Computed properties of MgSiAsP (P-4)

This crystal was modelled from MgSiP2 (I-42d) by making a 2 + 2 superlattice of P and As (001) planes.

Structure relaxed by HSE06 in the program VASP. Relaxed separately: r2SCAN (VASP) and the machine-learned potential PET-MAD-S 1.6.

Computing times, on virtual CPUs of a shared AMD EPYC server
Method | k-points | One run
HSE06 (VASP) | 3×3×2 | 5.7 min on 2 CPUs
r2SCAN (VASP) | 5×5×3 | 3.5 min on 1 CPU
r2SCAN+D4 (VASP) | 5×5×3 | 2.3 min on 1 CPU
SCAN+rVV10 (VASP) | 5×5×3 | 4.2 min on 1 CPU
r2SCANh (VASP) | 3×3×2 | 2.3 min on 4 CPUs
PET-MAD-S 1.6 | n/a | under 1 s on 1 CPU
One run is the wall time to compute the 16-atom cell from scratch, at fixed geometry with those k-points, plus any analysis of its bands, orbitals and charges, which differs between methods. Semilocal runs correct the energies, forces and stresses of HSE06 (VASP) for a coarse k-mesh, and a single run's time leaves them out.

The formation energy's elemental references include orthorhombic P. The HSE06 k-mesh is coarse, which can put its gap about 0.05 eV off.

{"space_group": "P-4 (No. 81)", "abc_angstrom": [5.815, 5.815, 10.39], "angles": [90, 90, 90], "sites": [["Mg", "2g", 0, 0.5, 0.2326], ["Mg", "1a", 0, 0, 0], ["Mg", "1d", 0.5, 0.5, 0.5], ["Si", "2g", 0.5, 0, 0.2407], ["Si", "1c", 0.5, 0.5, 0], ["Si", "1b", 0, 0, 0.5], ["As", "4h", 0.2475, 0.2166, 0.3685], ["P", "4h", 0.7033, 0.2476, 0.1185]]}

Property | Method and value
Band gap (eV) | HSE06 gives 1.90, r2SCAN gives 1.56
Formation energy (eV/atom) | HSE06 gives −0.450, r2SCAN gives −0.472, PET-MAD-S 1.6 gives −0.465
Volume per atom (Å³) | HSE06 gives 21.96, r2SCAN gives 22.01, PET-MAD-S 1.6 gives 22.15
Bulk modulus (GPa) | PET-MAD-S 1.6 gives 66
Harmonic-mean electron mass (m_e) | HSE06 gives 0.350, r2SCAN gives 0.362
Harmonic-mean hole mass (m_e) | HSE06 gives 0.31, r2SCAN gives 0.32

In HSE06 the gap is direct in this ordered cell; the valence edge is mainly As p and P p. PBEsol in the program VASP disagrees on the band gap, giving 1.08 eV.

At 0 K, PBEsol in the program VASP finds no imaginary vibration at the zone centre.